Computed properties of ZrSi6CGe6 (R3m)

This crystal was built from SnSi6CGe6 (R3m; itself made from SiGe by substitution) by replacing Sn by Zr.

r2SCAN: meta-GGA DFT (VASP), gave the structure
MACE-MPA-0: machine-learned potential, relaxed for itself

Computing times, on virtual CPUs of a shared Intel Xeon server
Method | k-points | One run
r2SCAN (VASP) | 9×9×9 | 9 min on 16 CPUs
MACE-MPA-0 | n/a | under 1 s on 1 CPU
One run is the wall time to compute the 14-atom cell from scratch, at fixed geometry with those k-points, plus any analysis of its bands, orbitals and charges, which differs between methods.

A machine-learned potential finds that this structure, once disturbed, distorts and gains at least 48 meV per atom. The formation energy's elemental references include diamond-cubic C. The density of states is a broadened average over interpolated bands, and can be 20% or more from the value at the Fermi level itself.

The crystal is trigonal (R3m). Its primitive cell in POSCAR format:
ZrSi6CGe6
1.0
3.813 0 0
-1.9065 -3.3021 0
0 2.2014 -22.4494
C Si Ge Zr
1 6 6 1
Direct
0.0978 0.1957 0.2935
0.0022 0.0043 0.0065
0.717 0.4339 0.1509
0.4313 0.8626 0.2939
0.8576 0.7152 0.5728
0.5726 0.1453 0.7179
0.2874 0.5748 0.8622
0.6814 0.3628 0.0443
0.3958 0.7915 0.1873
0.8229 0.6458 0.4686
0.5371 0.0742 0.6112
0.2519 0.5038 0.7556
0.9666 0.9333 0.8999
0.1284 0.2568 0.3852

Property | Method and value
Formation energy (eV/atom) | r2SCAN gives 0.197, MACE-MPA-0 gives 0.162
Volume per atom (Å³) | r2SCAN gives 20.19, MACE-MPA-0 gives 20.33
Density of states within 0.4 eV of E_F (states/eV per atom) | r2SCAN gives 0.29

It has no band gap in r2SCAN, and the states at the Fermi level are mainly Ge p and Zr d.

At 0 K, MACE-MPA-0 finds a vibration that is very soft or unstable. In r2SCAN it is unstable against its elements.